Crystal record: CaMoAsO6 (P312)

This crystal was derived from BaMoSbO6 (P312) by replacing Sb by As, then replacing Ba by Ca.

The geometry is from r2SCAN (our DFT code, 500 eV cutoff) under symmetry constraints. Values from the hybrid HSE06 (our DFT code) and PBEsol (our DFT code) follow a separate relaxation.

Computing times, on virtual CPUs of a shared AMD EPYC server
Method | k-points | One run
r2SCAN (our DFT code) | 8×8×6 | 92 s on 1 CPU
PBEsol (our DFT code) | 8×8×6 | 71 s on 1 CPU
r2SCAN+SOC (VASP) | 8×8×6 | not given
MGGAC (VASP) | 8×8×6 | not given
LAK (VASP) | 8×8×6 | not given
HSE06 (our DFT code) | 8×8×6 | 76 s on 8 CPUs
PBEsol+DMFT (w2dynamics) | 8×8×8 | not given
One run is the wall time to compute the 9-atom cell from scratch, at fixed geometry with those k-points, plus any analysis of its bands, orbitals and charges, which differs between methods. DMFT's k-points and times are for primitive cells, which can have fewer atoms, and one run covers its bands and all the iterations of its loop.

The density of states is a broadened average over interpolated bands, and can be 20% or more from the value at the Fermi level itself. The spins were started parallel, and another order may lie lower.

The crystal is trigonal (P312). Its primitive cell in JSON:
{"lattice_angstrom": [[5.0791, 0.0, 0.0], [-2.5395, 4.3986, 0.0], [0.0, 0.0, 4.9794]], "species": ["O", "O", "O", "O", "O", "O", "Mo", "As", "Ca"], "fractional": [[0.9823, 0.3716, 0.7099], [0.6284, 0.6107, 0.7099], [0.3893, 0.0177, 0.7099], [0.6284, 0.0177, 0.2901], [0.3893, 0.3716, 0.2901], [0.9823, 0.6107, 0.2901], [0.3333, 0.6667, 0.5], [0.6667, 0.3333, 0.5], [0.0, 0.0, 0.0]]}

At 0 K, r2SCAN finds no imaginary vibration at the zone centre, though the machine-learned potential PET-OMat-S finds it unstable, with imaginary vibration in a supercell of 72 atoms (down to 31i cm⁻¹).

Property | r2SCAN | HSE06 | PBEsol
Band gap (eV) | 0.31 | 1.61 | 0.00
Formation energy (eV/atom) | −2.134 | −1.995 | n/a
Spin moment per atom (μB) | 0.11 | 0.11 | 0.03
Volume per atom (Å³) | 12.36 | 12.36 | n/a
Density of states at E_F (states/eV per atom) | n/a | n/a | 0.39
Highest phonon at Γ (cm⁻¹) | 731 | 758 | n/a

In r2SCAN the valence edge is mainly Mo d and O p. Dynamical mean-field theory (PBEsol+DMFT in w2dynamics; U = 3.7 eV and J = 0.53 eV on Mo d; a static U of 2 eV on As p and 8 eV on O p) describes the paramagnet at 600 K. Such results depend on U and J, and some true Mott insulators stay metals. The paramagnet is a metal whose quasiparticles are damped, so its mass enhancement is rough. It has a mass enhancement of 2.0 and no large unscreened d moment.